Relaxed structures: NbMoSeTe3

Biaxial strain was applied to NbMoSeTe3 in the (0001) plane. Positive strain is tensile. Indices refer to the conventional cell of the ordered crystal (P3m1). The atoms and the rest of the lattice relaxed, so that the only stress is the imposed one.

NbMoSeTe3 (P3m1), -3% biaxial strain in the (0001) plane, spin-polarized, relaxed in r2SCAN+rVV10:
{"group": "P3m1", "cell": {"a": 3.455, "c": 14.032}, "sites": [["Mo", "1a", 0, 0, 0.7565], ["Nb", "1c", "2/3", "1/3", 0.2359], ["Se", "1a", 0, 0, 0.1199], ["Te", "1a", 0, 0, 0.3749], ["Te", "1c", "2/3", "1/3", 0.6262], ["Te", "1c", "2/3", "1/3", 0.8866]]}

NbMoSeTe3 (P3m1), -3% biaxial strain in the (0001) plane, spin-polarized, relaxed in rVV10:
{"group": "P3m1", "cell": {"a": 3.503, "c": 14.085}, "sites": [["Mo", "1a", 0, 0, 0.7566], ["Nb", "1c", "2/3", "1/3", 0.2359], ["Se", "1a", 0, 0, 0.1184], ["Te", "1a", 0, 0, 0.3762], ["Te", "1c", "2/3", "1/3", 0.6242], ["Te", "1c", "2/3", "1/3", 0.8886]]}

NbMoSeTe3 (P3m1), -1.5% biaxial strain in the (0001) plane, spin-polarized, relaxed in r2SCAN+rVV10:
{"group": "P3m1", "cell": {"a": 3.509, "c": 13.947}, "sites": [["Mo", "1a", 0, 0, 0.7564], ["Nb", "1c", "2/3", "1/3", 0.236], ["Se", "1a", 0, 0, 0.1206], ["Te", "1a", 0, 0, 0.3745], ["Te", "1c", "2/3", "1/3", 0.6267], ["Te", "1c", "2/3", "1/3", 0.8858]]}

NbMoSeTe3 (P3m1), -1.5% biaxial strain in the (0001) plane, spin-polarized, relaxed in rVV10:
{"group": "P3m1", "cell": {"a": 3.558, "c": 13.986}, "sites": [["Mo", "1a", 0, 0, 0.7563], ["Nb", "1c", "2/3", "1/3", 0.2361], ["Se", "1a", 0, 0, 0.1193], ["Te", "1a", 0, 0, 0.376], ["Te", "1c", "2/3", "1/3", 0.6246], ["Te", "1c", "2/3", "1/3", 0.8877]]}

NbMoSeTe3 (P3m1), +1.5% biaxial strain in the (0001) plane, spin-polarized, relaxed in r2SCAN+rVV10:
{"group": "P3m1", "cell": {"a": 3.616, "c": 13.75}, "sites": [["Mo", "1a", 0, 0, 0.7559], ["Nb", "1c", "2/3", "1/3", 0.2364], ["Se", "1a", 0, 0, 0.122], ["Te", "1a", 0, 0, 0.3742], ["Te", "1c", "2/3", "1/3", 0.6273], ["Te", "1c", "2/3", "1/3", 0.8843]]}

NbMoSeTe3 (P3m1), +1.5% biaxial strain in the (0001) plane, spin-polarized, relaxed in rVV10:
{"group": "P3m1", "cell": {"a": 3.666, "c": 13.716}, "sites": [["Mo", "1a", 0, 0, 0.755], ["Nb", "1c", "2/3", "1/3", 0.237], ["Se", "1a", 0, 0, 0.1211], ["Te", "1a", 0, 0, 0.3768], ["Te", "1c", "2/3", "1/3", 0.6239], ["Te", "1c", "2/3", "1/3", 0.8862]]}

NbMoSeTe3 (P3m1), +3% biaxial strain in the (0001) plane, spin-polarized, relaxed in r2SCAN+rVV10:
{"group": "P3m1", "cell": {"a": 3.669, "c": 13.64}, "sites": [["Mo", "1a", 0, 0, 0.7556], ["Nb", "1c", "2/3", "1/3", 0.2366], ["Se", "1a", 0, 0, 0.1226], ["Te", "1a", 0, 0, 0.3742], ["Te", "1c", "2/3", "1/3", 0.6273], ["Te", "1c", "2/3", "1/3", 0.8837]]}

NbMoSeTe3 (P3m1), +3% biaxial strain in the (0001) plane, spin-polarized, relaxed in rVV10:
{"group": "P3m1", "cell": {"a": 3.72, "c": 13.572}, "sites": [["Mo", "1a", 0, 0, 0.7542], ["Nb", "1c", "2/3", "1/3", 0.2375], ["Se", "1a", 0, 0, 0.122], ["Te", "1a", 0, 0, 0.3773], ["Te", "1c", "2/3", "1/3", 0.6234], ["Te", "1c", "2/3", "1/3", 0.8855]]}

NbMoSeTe3 (P3m1), +3% biaxial strain in the (0001) plane, other dimensions held, spin-polarized, relaxed in r2SCAN+rVV10:
{"group": "P3m1", "cell": {"a": 3.669, "c": 13.856}, "sites": [["Mo", "1a", 0, 0, 0.7561], ["Nb", "1c", "2/3", "1/3", 0.2362], ["Se", "1a", 0, 0, 0.1238], ["Te", "1a", 0, 0, 0.372], ["Te", "1c", "2/3", "1/3", 0.6296], ["Te", "1c", "2/3", "1/3", 0.8824]]}

NbMoSeTe3 (P3m1), +3% biaxial strain in the (0001) plane, other dimensions held, spin-polarized, relaxed in rVV10:
{"group": "P3m1", "cell": {"a": 3.72, "c": 13.86}, "sites": [["Mo", "1a", 0, 0, 0.755], ["Nb", "1c", "2/3", "1/3", 0.2368], ["Se", "1a", 0, 0, 0.1235], ["Te", "1a", 0, 0, 0.3744], ["Te", "1c", "2/3", "1/3", 0.6264], ["Te", "1c", "2/3", "1/3", 0.8838]]}
